Relaxed structures: HfTa3Si4

In HfTa3Si4, every Hf atom was replaced by V, Zr or Nb. Each began in the structure of HfTa3Si4, and the atoms and the lattice relaxed within its symmetry.

VTa3Si4 (Pmm2), held on the lattice of HfTa3Si4, relaxed in PBE (VASP):
{"group": "Pmm2", "cell": {"a": 3.354, "b": 8.004, "c": 4.919}, "sites": [["Si", "2g", 0, 0.2411, 0.6054], ["Si", "2h", 0.5, 0.2464, 0.1319], ["Ta", "1a", 0, 0, 0.982], ["Ta", "1b", 0, 0.5, 0.9795], ["Ta", "1d", 0.5, 0.5, 0.4854], ["V", "1c", 0.5, 0, 0.4845]]}
